Relaxed structures from a DFT study of interstitial Pt in ZnO (P63mc)

They can include metastable forms and reference structures, such as a clean host or a free molecule. Learned potentials proposed many of the starting structures, and made any amorphous part.

A periodic cell (O36PtZn36, charge +4), relaxed in r2SCAN:
73
Lattice="9.7064 0 0 4.8532 8.406 0 0 0 10.4233" pbc="T T T"
Zn 8.085 4.667 0.006
Zn 11.338 4.669 0.003
Zn 9.707 7.483 0.003
Zn 6.503 1.847 0.1
Zn 3.218 1.851 0.094
Zn 4.863 4.681 0.116
Pt 4.857 8.4 1.009
O 3.225 1.861 2.048
O 8.092 4.678 1.959
O 11.325 4.676 1.956
O 9.707 7.475 1.957
O 6.491 1.859 2.053
O 4.858 4.686 2.072
O 9.713 1.657 2.229
O 13.142 7.59 2.239
O 6.278 7.593 2.255
Zn 9.707 3.701 2.49
Zn 8.051 6.566 2.485
Zn 11.36 6.563 2.483
Zn 4.855 0.932 2.593
Zn 3.227 3.736 2.591
Zn 6.484 3.735 2.595
Zn 1.771 1.038 2.967
Zn 7.945 1.032 2.967
Zn 4.853 6.363 2.975
O 9.714 3.727 4.485
O 8.087 6.549 4.482
O 11.35 6.552 4.479
O 4.86 0.952 4.561
O 3.244 3.728 4.558
O 6.476 3.728 4.561
O 1.65 0.956 4.94
O 8.074 0.957 4.941
O 4.866 6.508 4.964
Zn 8.095 4.673 5.072
Zn 11.337 4.674 5.071
Zn 9.719 7.483 5.067
Zn 9.718 1.974 5.246
Zn 6.575 7.438 5.23
Zn 12.867 7.438 5.225
Zn 3.362 1.94 5.29
Zn 6.359 1.938 5.287
Zn 4.859 4.51 5.265
O 8.031 4.631 7.058
O 11.381 4.634 7.056
O 9.706 7.533 7.051
O 4.855 4.587 7.249
O 3.295 1.9 7.269
O 6.414 1.898 7.268
Zn 4.857 6.46 7.299
Zn 1.681 0.971 7.411
Zn 8.033 0.972 7.404
O 9.71 1.911 7.399
O 6.508 7.452 7.4
O 12.91 7.451 7.396
Zn 9.706 3.923 7.677
Zn 8.254 6.436 7.673
Zn 11.159 6.441 7.675
Zn 4.853 0.904 7.91
Zn 3.218 3.748 7.913
Zn 6.484 3.742 7.915
Zn 9.715 2.021 9.585
Zn 6.585 7.37 9.557
Zn 12.827 7.373 9.554
O 9.71 3.875 9.67
O 8.208 6.468 9.666
O 11.207 6.472 9.666
O 4.859 0.952 9.867
O 3.257 3.727 9.871
O 6.462 3.722 9.873
O 1.455 0.822 10.131
O 8.264 0.825 10.125
O 4.852 6.721 10.162

A periodic cell (O36PtZn36, charge +2), relaxed in r2SCAN:
73
Lattice="9.7064 0 0 4.8532 8.406 0 0 0 10.4233" pbc="T T T"
Zn 3.187 1.724 0.038
Zn 6.525 1.715 0.037
Zn 4.858 4.401 0.012
Zn 9.713 7.478 0.016
Zn 9.707 2.261 0.184
Pt 4.853 8.289 0.809
O 8.045 4.823 1.948
O 11.367 4.822 1.948
O 3.203 1.861 1.986
O 6.503 1.856 1.986
O 4.855 4.642 1.968
O 9.709 7.539 1.975
O 6.274 7.604 2.118
O 13.145 7.606 2.11
O 9.706 2.204 2.16
Zn 8.024 6.688 2.539
Zn 11.393 6.688 2.539
Zn 4.849 1.004 2.63
Zn 3.188 3.738 2.556
Zn 6.516 3.734 2.554
Zn 9.705 4.074 2.706
Zn 1.583 1.126 2.771
Zn 8.122 1.125 2.771
Zn 4.85 6.365 2.844
O 3.195 3.713 4.518
O 6.522 3.71 4.518
O 8.047 6.62 4.523
O 11.377 6.617 4.522
O 4.86 1.011 4.593
O 1.593 0.996 4.703
O 8.133 0.996 4.704
O 9.711 3.876 4.652
O 4.855 6.489 4.796
Zn 4.859 4.508 5.121
Zn 9.714 7.52 5.087
Zn 8.039 4.755 5.181
Zn 11.384 4.752 5.182
Zn 3.246 1.897 5.281
Zn 6.48 1.893 5.28
Zn 9.718 2.016 5.268
Zn 6.48 7.54 5.254
Zn 12.94 7.542 5.256
O 4.853 4.397 7.066
O 9.703 7.502 7.065
O 9.701 1.898 7.25
O 8.049 4.65 7.154
O 11.361 4.652 7.153
O 3.189 1.793 7.256
O 6.507 1.788 7.255
O 6.465 7.445 7.284
O 12.947 7.437 7.287
Zn 4.856 6.294 7.393
Zn 9.706 3.787 7.749
Zn 8.178 6.505 7.683
Zn 11.226 6.507 7.685
Zn 1.557 0.935 7.842
Zn 4.844 0.914 7.82
Zn 8.139 0.931 7.838
Zn 3.211 3.672 7.845
Zn 6.489 3.666 7.845
O 4.87 6.045 9.382
O 9.707 3.886 9.718
O 8.18 6.508 9.694
O 11.242 6.508 9.694
Zn 6.423 7.12 9.718
Zn 13.006 7.102 9.702
O 4.852 0.916 9.798
O 3.163 3.588 9.819
O 6.548 3.58 9.819
O 1.444 0.794 9.931
O 8.256 0.784 9.923
Zn 8.053 4.689 10.415
Zn 11.363 4.69 10.416

A periodic cell (O36PtZn36, charge +3, atomic moments summing to 1 μB), relaxed in r2SCAN:
73
Lattice="9.7064 0 0 4.8532 8.406 0 0 0 10.4233" pbc="T T T"
Zn 3.223 1.796 0.04
Zn 6.492 1.788 0.037
Zn 9.709 2.26 0.013
Zn 4.855 4.513 0.04
Zn 9.714 7.498 0.03
Pt 4.856 8.295 0.828
O 8.064 4.742 1.95
O 3.218 1.862 1.986
O 6.493 1.861 1.984
O 9.707 1.965 2.023
O 4.855 4.662 1.996
O 11.347 4.737 1.95
O 9.707 7.506 1.983
O 6.277 7.568 2.11
O 13.142 7.562 2.092
Zn 8.041 6.614 2.541
Zn 11.369 6.611 2.534
Zn 4.855 0.977 2.621
Zn 3.217 3.73 2.59
Zn 6.489 3.729 2.59
Zn 9.702 3.909 2.625
Zn 8.035 1.049 2.794
Zn 1.67 1.058 2.799
Zn 4.851 6.359 2.91
O 3.226 3.713 4.548
O 6.491 3.708 4.549
O 8.048 6.591 4.518
O 11.375 6.585 4.51
O 4.857 0.987 4.579
O 9.708 3.786 4.562
O 1.606 0.965 4.722
O 8.107 0.959 4.717
O 4.855 6.502 4.847
Zn 8.062 4.711 5.13
Zn 11.358 4.708 5.132
Zn 9.716 7.501 5.068
Zn 4.86 4.533 5.209
Zn 3.263 1.89 5.276
Zn 6.454 1.886 5.278
Zn 9.707 1.959 5.26
Zn 6.501 7.506 5.285
Zn 12.915 7.503 5.288
O 9.708 7.511 7.046
O 8.052 4.642 7.102
O 11.357 4.638 7.103
O 9.701 1.903 7.247
O 4.855 4.505 7.172
O 3.215 1.825 7.254
O 6.484 1.823 7.256
O 6.49 7.459 7.341
O 12.926 7.453 7.343
Zn 4.858 6.375 7.506
Zn 9.701 3.802 7.715
Zn 8.217 6.473 7.662
Zn 11.196 6.469 7.668
Zn 4.846 0.908 7.824
Zn 1.583 0.976 7.788
Zn 8.115 0.972 7.787
Zn 3.206 3.695 7.843
Zn 6.499 3.692 7.845
O 4.865 6.308 9.604
Zn 12.881 7.247 9.648
O 9.706 3.93 9.685
O 8.225 6.496 9.676
O 11.2 6.497 9.679
Zn 6.55 7.257 9.651
O 4.853 0.929 9.8
O 3.198 3.655 9.818
O 6.511 3.651 9.819
O 1.455 0.837 9.945
O 8.255 0.832 9.937
Zn 8.049 4.701 10.415
Zn 11.367 4.701 10.416

A periodic cell (O36PtZn36, charge +3, atomic moments summing to 0.9 μB), relaxed in r2SCAN:
73
Lattice="9.7064 0 0 4.8532 8.406 0 0 0 10.4233" pbc="T T T"
Zn 6.33 1.965 0.01
Zn 11.326 4.64 0.023
Zn 8.073 4.662 0.04
Zn 9.675 7.487 0.03
Zn 3.183 1.899 0.096
Zn 4.825 4.754 0.055
Pt 5.014 8.385 0.896
O 3.247 1.852 2.049
O 6.484 1.868 1.965
O 8.149 4.613 1.992
O 11.368 4.637 1.976
O 4.874 4.684 2.005
O 9.768 7.449 1.981
O 13.149 7.539 1.971
O 9.803 1.632 2.127
O 6.496 7.479 2.328
Zn 9.769 3.653 2.543
Zn 4.881 0.916 2.603
Zn 3.283 3.722 2.632
Zn 6.486 3.731 2.6
Zn 8.168 6.479 2.612
Zn 11.365 6.494 2.562
Zn 7.989 0.994 2.771
Zn 4.918 6.394 2.874
Zn 1.815 0.947 2.969
O 9.752 3.681 4.517
O 11.386 6.538 4.509
O 4.856 0.941 4.56
O 3.281 3.738 4.594
O 6.463 3.755 4.558
O 8.142 6.518 4.6
O 8.058 0.946 4.707
O 4.88 6.532 4.805
O 1.653 0.922 4.915
Zn 8.125 4.617 5.107
Zn 11.354 4.665 5.133
Zn 9.776 7.487 5.133
Zn 6.411 1.923 5.22
Zn 3.34 1.922 5.289
Zn 9.676 1.888 5.256
Zn 4.877 4.619 5.308
Zn 6.557 7.398 5.292
Zn 12.928 7.466 5.25
O 8.056 4.602 7.082
O 11.348 4.66 7.11
O 9.742 7.52 7.108
O 6.349 1.933 7.178
O 12.885 7.479 7.244
O 3.244 1.901 7.266
O 9.649 1.885 7.307
O 4.831 4.687 7.281
O 6.505 7.434 7.409
Zn 1.616 0.977 7.506
Zn 7.933 0.966 7.635
Zn 8.268 6.417 7.634
Zn 9.714 3.834 7.711
Zn 4.77 6.537 7.717
Zn 11.262 6.488 7.756
Zn 4.826 0.92 7.878
Zn 3.213 3.757 7.883
Zn 6.46 3.759 7.854
Zn 6.688 7.407 9.565
O 7.886 1.009 9.656
O 9.701 3.836 9.715
O 8.245 6.429 9.656
O 11.212 6.464 9.741
O 4.758 0.935 9.844
Zn 9.53 1.995 9.793
O 6.427 3.825 9.822
O 3.248 3.749 9.85
O 4.843 6.732 9.936
O 1.506 0.895 9.969
Zn 12.655 7.541 10.147

A periodic cell (O70PtZn70, charge +4), relaxed in r2SCAN:
141
Lattice="9.7064 5.604 -5.2116 3.2355 11.208 5.2116 11.3242 -2.802 5.2116" pbc="T T T"
Pt 9.706 5.6 -4.458
O 9.714 7.234 -3.254
O 8.286 4.777 -3.248
O 11.126 4.791 -3.244
Zn 6.52 3.76 -2.72
Zn 9.714 3.606 -2.402
Zn 7.981 6.603 -2.413
Zn 11.446 6.608 -2.385
O 6.498 3.748 -0.75
O 12.915 3.806 -0.721
O 9.756 9.274 -0.721
O 16.195 3.744 -0.638
O 14.569 6.56 -0.603
O 12.966 9.334 -0.604
O 16.145 9.319 -0.597
O 11.342 12.15 -0.641
O 1.473 0.848 -0.534
O 19.542 3.639 -0.522
O 9.715 3.745 -0.503
O 8.106 6.533 -0.515
O 11.372 6.561 -0.479
O 12.933 15.098 -0.518
Zn 12.936 1.947 -0.084
Zn 8.159 10.226 -0.084
Zn 6.429 1.901 -0.037
Zn 9.63 1.854 0.016
Zn 4.865 4.612 -0.036
Zn 8.053 4.648 0.048
Zn 14.55 4.693 -0.018
Zn 6.431 7.409 0.007
Zn 11.34 10.252 -0.019
Zn 3.229 1.852 0.051
Zn 11.345 4.68 0.086
Zn 17.779 4.654 0.055
Zn 9.728 7.474 0.085
Zn 13.004 7.506 0.124
Zn 16.18 7.466 0.065
Zn 14.557 10.277 0.062
Zn 12.923 13.068 0.056
O 6.443 1.873 1.936
O 13.036 1.93 1.896
O 16.231 1.877 1.908
O 4.846 4.638 1.936
O 8.194 10.319 1.895
O 9.745 13.111 1.91
O 4.802 -0.896 1.956
O 3.237 1.865 1.994
O 9.629 1.875 1.977
O 1.625 4.6 1.956
O 8.037 4.642 2.003
O 11.322 4.659 2.046
O 14.577 4.713 1.964
O 17.789 4.66 2.003
O 6.446 7.395 1.971
O 19.415 7.382 1.958
O 9.698 7.468 2.043
O 11.373 10.263 1.963
O 14.564 10.273 2.05
O 17.773 10.258 1.997
O 12.931 13.074 2.005
O 16.099 13.119 1.96
O 12.961 7.481 2.104
O 16.18 7.473 2.052
Zn 6.733 9.219 2.45
Zn 11.354 1.216 2.455
Zn 21.042 6.477 2.518
Zn 16.135 14.98 2.516
Zn 4.867 0.954 2.644
Zn 8.023 0.962 2.636
Zn 14.614 0.965 2.574
Zn 3.261 3.734 2.643
Zn 6.438 3.713 2.645
Zn 16.148 3.724 2.577
Zn 9.662 3.755 2.601
Zn 12.983 3.777 2.602
Zn 4.851 6.464 2.631
Zn 8.086 6.49 2.613
Zn 11.321 6.532 2.648
Zn 17.784 6.526 2.638
Zn 9.768 9.348 2.601
Zn 19.381 9.269 2.552
Zn 11.304 12.116 2.579
Zn 14.544 12.134 2.641
Zn 17.716 12.145 2.551
Zn 8.146 12.166 2.574
Zn 14.578 6.537 2.701
Zn 16.173 9.336 2.67
Zn 12.954 9.353 2.7
Zn 22.412 12.926 4.331
Zn 11.305 -0.674 4.38
Zn 5.075 10.128 4.371
O 20.813 12.013 4.414
O 14.549 0.868 4.542
O 11.334 1.165 4.471
O 16.172 3.68 4.548
O 6.678 9.226 4.468
O 19.393 9.28 4.523
O 17.735 12.15 4.524
O 8.035 12.15 4.542
O 8.085 0.887 4.606
O 9.665 3.742 4.573
O 12.977 3.739 4.565
O 8.075 6.495 4.58
O 11.312 6.525 4.649
O 17.814 6.49 4.628
O 4.811 6.554 4.603
O 9.736 9.354 4.565
O 11.275 12.158 4.55
O 14.528 12.176 4.631
O 14.578 6.538 4.734
O 16.167 9.332 4.702
O 12.953 9.351 4.733
Zn 11.319 4.607 5.136
Zn 9.656 7.485 5.143
Zn 17.847 10.301 5.129
Zn 9.651 1.906 5.205
Zn 13.019 1.893 5.209
Zn 8.057 4.648 5.222
Zn 14.591 4.607 5.204
Zn 6.474 7.399 5.205
Zn 12.907 7.449 5.199
Zn 16.243 7.453 5.212
Zn 20.998 10.194 5.158
Zn 8.158 10.309 5.208
Zn 11.287 10.325 5.208
Zn 14.577 10.334 5.217
Zn 19.33 13.083 5.157
O 11.315 4.553 7.119
O 9.603 7.516 7.126
O 17.857 10.305 7.141
O 14.553 4.604 7.203
O 11.266 10.295 7.209
O 12.881 7.43 7.354
O 16.249 7.438 7.357
O 14.567 10.349 7.358
Zn 14.57 6.464 7.527
Zn 12.889 9.375 7.54
Zn 16.253 9.383 7.549
Zn 11.072 6.388 7.598
Zn 12.921 3.667 7.81
Zn 9.637 9.349 7.815

A periodic cell (O70PtZn70, charge +2), relaxed in r2SCAN:
141
Lattice="9.7064 5.604 -5.2116 3.2355 11.208 5.2116 11.3242 -2.802 5.2116" pbc="T T T"
Pt 9.701 5.504 -4.464
O 8.269 4.779 -3.186
O 11.127 4.799 -3.171
O 9.704 7.751 -3.06
Zn 6.54 3.79 -2.704
Zn 8.11 6.69 -2.48
Zn 11.312 6.71 -2.469
Zn 9.705 3.572 -2.435
O 6.504 3.743 -0.724
O 12.913 3.792 -0.708
O 16.207 3.746 -0.633
O 14.569 6.547 -0.627
O 8.115 6.551 -0.552
O 12.951 9.326 -0.625
O 11.283 12.097 -0.648
O 1.456 0.841 -0.527
O 9.708 3.713 -0.521
O 11.325 6.585 -0.536
O 9.701 9.39 -0.535
Zn 12.917 1.93 -0.057
Zn 3.18 1.841 0.031
Zn 6.454 1.896 -0.018
Zn 4.865 4.616 -0.042
Zn 17.838 4.612 0.026
Zn 8.072 4.671 0.021
Zn 11.322 4.702 0.017
Zn 14.554 4.675 -0.036
Zn 6.447 7.436 -0.011
Zn 16.2 7.424 0.03
Zn 14.59 10.206 0.019
Zn 8.07 10.316 0.006
Zn 12.957 12.895 -0.006
Zn 9.682 1.832 0.057
Zn 9.705 7.525 0.077
Zn 12.981 7.477 0.061
Zn 11.36 10.254 0.055
O 12.971 1.895 1.919
O 16.214 1.861 1.926
O 4.878 4.614 1.929
O 4.803 -0.893 1.968
O 3.212 1.888 1.987
O 6.473 1.853 1.958
O 9.688 1.868 2.013
O 1.641 4.71 1.961
O 8.07 4.661 1.985
O 11.312 4.697 1.984
O 14.576 4.689 1.952
O 17.827 4.686 1.985
O 6.461 7.436 1.955
O 9.698 7.5 2.045
O 12.963 7.474 2.035
O 16.179 7.47 2.011
O 19.377 7.545 1.985
O 8.143 10.345 1.978
O 11.363 10.275 2.018
O 14.566 10.26 1.995
O 17.754 10.33 1.977
O 12.93 13.041 1.951
O 9.733 13.116 1.955
O 16.095 13.145 1.957
Zn 16.193 3.732 2.533
Zn 12.938 3.759 2.537
Zn 6.617 9.284 2.482
Zn 16.095 15.026 2.517
Zn 8.073 0.945 2.641
Zn 4.845 0.975 2.612
Zn 11.35 1.006 2.556
Zn 14.577 0.969 2.586
Zn 6.478 3.708 2.626
Zn 9.699 3.75 2.592
Zn 3.243 3.768 2.61
Zn 4.86 6.471 2.577
Zn 8.086 6.518 2.602
Zn 14.572 6.537 2.646
Zn 11.324 6.557 2.625
Zn 17.804 6.555 2.624
Zn 16.186 9.338 2.626
Zn 9.732 9.375 2.63
Zn 19.366 9.41 2.604
Zn 11.304 12.13 2.628
Zn 14.551 12.112 2.614
Zn 8.106 12.207 2.612
Zn 17.715 12.198 2.581
Zn 21.027 6.8 2.736
Zn 12.962 9.337 2.661
O 3.246 8.933 4.146
O 11.325 1.134 4.529
O 16.212 3.673 4.503
O 12.929 3.766 4.501
O 6.582 9.274 4.501
Zn 4.845 9.957 4.477
O 20.914 12.065 4.466
Zn 22.657 12.737 4.459
O 8.126 0.876 4.617
O 14.533 0.894 4.564
O 6.494 3.677 4.596
O 9.685 3.785 4.565
O 4.893 6.451 4.554
O 8.088 6.531 4.573
O 17.802 6.521 4.611
O 11.32 6.564 4.617
O 9.713 9.388 4.604
O 12.945 9.358 4.645
O 16.174 9.354 4.613
O 19.356 9.363 4.579
O 11.304 12.148 4.596
O 8.04 12.18 4.583
O 14.539 12.157 4.587
O 17.756 12.174 4.555
O 9.858 -1.972 4.683
O 14.576 6.554 4.664
Zn 14.591 4.604 5.051
Zn 9.65 1.963 5.222
Zn 13.005 1.955 5.21
Zn 8.069 4.68 5.212
Zn 11.323 4.669 5.165
Zn 6.473 7.421 5.204
Zn 9.675 7.509 5.157
Zn 12.923 7.492 5.213
Zn 16.222 7.502 5.207
Zn 21 10.222 5.198
Zn 8.098 10.319 5.212
Zn 14.568 10.299 5.221
Zn 17.772 10.332 5.223
Zn 19.383 13.08 5.169
Zn 11.32 10.296 5.256
Zn 11.321 -0.499 5.397
O 14.587 4.51 7.01
O 11.315 4.652 7.146
O 9.616 7.533 7.144
O 11.336 10.268 7.249
O 14.566 10.316 7.218
O 17.775 10.29 7.217
O 12.911 7.471 7.273
O 16.231 7.481 7.264
Zn 14.58 6.392 7.382
Zn 11.168 6.515 7.654
Zn 12.954 3.776 7.805
Zn 9.662 9.381 7.81
Zn 12.971 9.385 7.808
Zn 16.161 9.387 7.809

A periodic cell (O70PtZn70, charge +3, atomic moments summing to 1 μB), relaxed in r2SCAN:
141
Lattice="9.7064 5.604 -5.2116 3.2355 11.208 5.2116 11.3242 -2.802 5.2116" pbc="T T T"
Pt 9.702 5.501 -4.455
O 8.264 4.742 -3.206
O 11.13 4.764 -3.183
O 9.705 7.523 -3.222
Zn 6.514 3.75 -2.695
Zn 8.029 6.616 -2.469
Zn 9.702 3.555 -2.403
Zn 11.384 6.64 -2.437
O 6.498 3.739 -0.721
O 12.905 3.792 -0.693
O 16.188 3.729 -0.622
O 8.113 6.534 -0.556
O 14.563 6.543 -0.609
O 9.721 9.323 -0.629
O 12.954 9.316 -0.615
O 11.303 12.106 -0.649
O 1.459 0.853 -0.523
O 19.559 3.641 -0.528
O 9.706 3.716 -0.502
O 11.333 6.569 -0.521
Zn 12.918 1.926 -0.05
Zn 3.22 1.84 0.041
Zn 6.454 1.888 -0.019
Zn 4.859 4.612 -0.035
Zn 17.795 4.623 0.03
Zn 8.063 4.656 0.037
Zn 14.544 4.677 -0.012
Zn 6.444 7.415 -0.004
Zn 16.186 7.436 0.043
Zn 11.345 10.241 0.01
Zn 14.571 10.229 0.03
Zn 8.108 10.262 -0.034
Zn 12.933 12.963 0.009
Zn 9.673 1.828 0.053
Zn 11.318 4.692 0.061
Zn 9.707 7.492 0.085
Zn 12.984 7.479 0.098
O 12.985 1.9 1.928
O 16.214 1.856 1.936
O 4.862 4.621 1.938
O 8.171 10.311 1.938
O 4.807 -0.905 1.981
O 3.226 1.865 1.99
O 6.46 1.855 1.956
O 9.675 1.862 2.009
O 1.634 4.644 1.959
O 8.062 4.645 1.994
O 11.315 4.681 2.025
O 14.575 4.697 1.973
O 17.801 4.665 1.988
O 6.458 7.405 1.959
O 9.698 7.476 2.046
O 16.176 7.463 2.028
O 19.393 7.457 1.976
O 11.361 10.256 1.982
O 14.564 10.255 2.01
O 17.768 10.291 1.989
O 12.924 13.039 1.968
O 9.732 13.091 1.955
O 16.103 13.124 1.968
O 12.955 7.464 2.07
Zn 11.352 1.03 2.531
Zn 6.67 9.243 2.462
Zn 16.124 14.989 2.54
Zn 8.059 0.948 2.636
Zn 4.859 0.955 2.637
Zn 14.58 0.954 2.585
Zn 3.257 3.738 2.627
Zn 6.462 3.706 2.632
Zn 9.689 3.738 2.606
Zn 16.165 3.717 2.566
Zn 12.956 3.759 2.573
Zn 4.862 6.461 2.612
Zn 8.089 6.497 2.616
Zn 17.784 6.533 2.636
Zn 21.031 6.641 2.64
Zn 9.752 9.349 2.63
Zn 16.182 9.332 2.64
Zn 19.37 9.335 2.593
Zn 11.304 12.103 2.619
Zn 14.546 12.11 2.621
Zn 8.108 12.161 2.6
Zn 17.718 12.165 2.587
Zn 11.319 6.543 2.661
Zn 14.573 6.535 2.691
Zn 12.956 9.334 2.671
O 3.235 9.182 4.398
Zn 4.987 10.063 4.414
Zn 22.502 12.848 4.411
O 11.329 1.171 4.509
O 16.188 3.676 4.537
O 12.964 3.772 4.543
O 6.644 9.246 4.487
O 20.849 12.019 4.458
O 8.104 0.874 4.614
O 14.532 0.878 4.564
O 6.468 3.689 4.602
O 9.675 3.772 4.578
O 4.857 6.494 4.583
O 8.08 6.515 4.583
O 17.798 6.5 4.626
O 16.176 9.327 4.639
O 19.37 9.315 4.566
O 9.726 9.366 4.599
O 11.3 12.14 4.587
O 17.738 12.146 4.561
O 8.048 12.154 4.573
O 14.537 12.156 4.596
O 11.32 6.548 4.654
O 14.575 6.555 4.715
O 12.945 9.349 4.668
Zn 11.312 -0.53 5.197
Zn 9.634 1.943 5.213
Zn 13.019 1.95 5.209
Zn 11.325 4.64 5.16
Zn 14.6 4.628 5.151
Zn 8.056 4.664 5.22
Zn 6.475 7.415 5.218
Zn 9.663 7.493 5.168
Zn 12.917 7.484 5.241
Zn 16.229 7.478 5.243
Zn 20.998 10.188 5.205
Zn 8.132 10.309 5.231
Zn 14.577 10.3 5.211
Zn 17.796 10.298 5.205
Zn 19.348 13.066 5.18
Zn 11.315 10.296 5.252
O 11.313 4.593 7.143
O 14.572 4.563 7.133
O 9.608 7.516 7.152
O 11.314 10.269 7.248
O 14.565 10.321 7.23
O 17.799 10.278 7.203
O 12.891 7.451 7.343
O 16.24 7.462 7.339
Zn 14.571 6.427 7.52
Zn 11.121 6.444 7.638
Zn 12.954 9.396 7.742
Zn 16.178 9.404 7.748
Zn 12.934 3.711 7.804
Zn 9.66 9.358 7.826

A periodic cell (O36PtZn36, charge +2), relaxed in r2SCAN:
73
Lattice="9.7064 0 0 4.8532 8.406 0 0 0 10.4233" pbc="T T T"
Zn 4.835 4.64 0.043
Zn 9.685 7.445 0.025
Zn 6.463 1.872 0.064
Zn 9.743 1.88 0.057
Zn 12.956 7.437 0.062
O 3.333 1.877 1.881
O 7.931 4.697 1.877
O 11.397 4.73 1.881
O 6.426 7.311 1.882
O 6.498 1.847 2.021
O 4.804 4.625 2.025
O 9.668 7.436 1.994
O 12.949 7.489 2.021
Zn 9.646 4.012 2.241
Zn 1.829 0.734 2.255
O 9.768 1.901 2.344
Zn 4.879 0.903 2.608
Zn 3.201 3.699 2.581
Zn 6.426 3.7 2.619
Zn 4.81 6.493 2.617
Zn 8.057 6.507 2.63
Zn 11.322 6.556 2.608
Zn 8.076 0.916 2.663
Pt 10.867 2.54 4.063
O 2.047 0.708 4.28
O 9.739 4.233 4.265
O 4.953 0.9 4.569
O 8.059 0.9 4.638
O 6.425 3.706 4.597
O 4.816 6.484 4.595
O 8.054 6.512 4.592
O 11.353 6.625 4.567
O 2.98 3.58 4.694
Zn 4.82 4.632 5.203
Zn 8.048 4.65 5.191
Zn 6.437 7.426 5.192
Zn 9.68 7.445 5.171
Zn 6.463 1.865 5.272
Zn 12.946 7.438 5.266
Zn 3.409 1.684 5.372
Zn 11.263 4.902 5.379
Zn 9.364 1.641 5.712
O 4.809 4.63 7.142
O 9.687 7.453 7.143
O 6.5 1.835 7.234
O 8.076 4.612 7.165
O 6.417 7.477 7.165
O 12.94 7.495 7.23
O 3.223 1.801 7.279
O 11.267 4.679 7.283
O 9.693 1.851 7.509
Zn 8.064 6.518 7.723
Zn 4.888 0.875 7.846
Zn 3.203 3.708 7.789
Zn 6.425 3.716 7.812
Zn 4.821 6.485 7.815
Zn 11.297 6.588 7.843
Zn 1.644 0.857 7.967
Zn 8.001 0.871 8.048
Zn 9.658 3.782 7.967
O 3.245 3.731 9.745
O 8.103 6.537 9.694
O 4.909 0.892 9.795
O 6.42 3.702 9.773
O 4.816 6.485 9.776
O 11.329 6.591 9.792
O 1.633 0.908 9.95
O 8.131 0.941 9.984
O 9.698 3.75 9.953
Zn 3.329 1.885 10.34
Zn 7.988 4.701 10.338
Zn 11.395 4.728 10.34
Zn 6.46 7.36 10.343

A periodic cell (O36PtZn36, charge +3, atomic moments summing to 0.9 μB), relaxed in r2SCAN:
73
Lattice="9.7064 0 0 4.8532 8.406 0 0 0 10.4233" pbc="T T T"
Zn 8.115 4.699 0.021
Pt 5.269 3.114 1.383
O 4.458 4.864 1.681
O 6.447 1.569 1.761
O 11.243 4.726 1.928
O 9.683 7.424 1.935
O 9.772 1.902 1.963
O 8.118 4.686 1.995
O 6.517 7.521 1.961
O 12.962 7.505 1.955
O 3.516 2.071 2.071
Zn 8.19 0.93 2.578
Zn 1.649 0.959 2.582
Zn 9.742 3.744 2.63
Zn 4.886 6.627 2.568
Zn 8.094 6.558 2.63
Zn 11.333 6.578 2.56
Zn 4.875 0.712 2.783
Zn 3.008 3.913 2.801
Zn 6.908 3.859 3.1
O 1.663 0.978 4.515
O 8.102 0.991 4.532
O 4.899 6.537 4.525
O 11.334 6.565 4.526
O 9.676 3.769 4.59
O 8.098 6.518 4.592
O 4.894 0.923 4.675
O 3.234 3.802 4.685
O 6.472 3.725 4.87
Zn 12.961 7.491 5.115
Zn 3.26 1.891 5.197
Zn 9.749 1.892 5.189
Zn 11.271 4.742 5.244
Zn 6.507 7.521 5.177
Zn 6.509 1.787 5.349
Zn 4.827 4.748 5.321
Zn 9.724 7.426 5.253
Zn 8.174 4.74 5.401
O 9.752 1.903 7.148
O 6.516 7.524 7.136
O 12.93 7.489 7.081
O 3.236 1.872 7.152
O 11.271 4.718 7.189
O 9.707 7.44 7.199
O 6.487 1.846 7.334
O 4.832 4.71 7.322
O 8.056 4.67 7.335
Zn 8.194 0.909 7.739
Zn 3.139 3.72 7.711
Zn 6.439 3.725 7.744
Zn 4.872 6.669 7.694
Zn 4.794 0.89 7.758
Zn 1.631 0.96 7.819
Zn 9.714 3.735 7.85
Zn 8.079 6.575 7.847
Zn 11.351 6.573 7.823
O 4.817 0.901 9.741
O 8.239 0.917 9.714
O 3.158 3.724 9.697
O 4.897 6.705 9.675
O 1.658 0.966 9.806
O 9.685 3.761 9.81
O 8.086 6.528 9.81
O 11.365 6.574 9.792
Zn 4.669 4.873 9.94
Zn 6.558 1.649 10.038
O 6.408 3.733 10.141
Zn 3.245 1.885 10.359
Zn 9.767 1.917 10.409
Zn 11.302 4.703 10.388
Zn 9.712 7.444 10.393
Zn 6.517 7.51 10.407
Zn 12.971 7.493 10.411
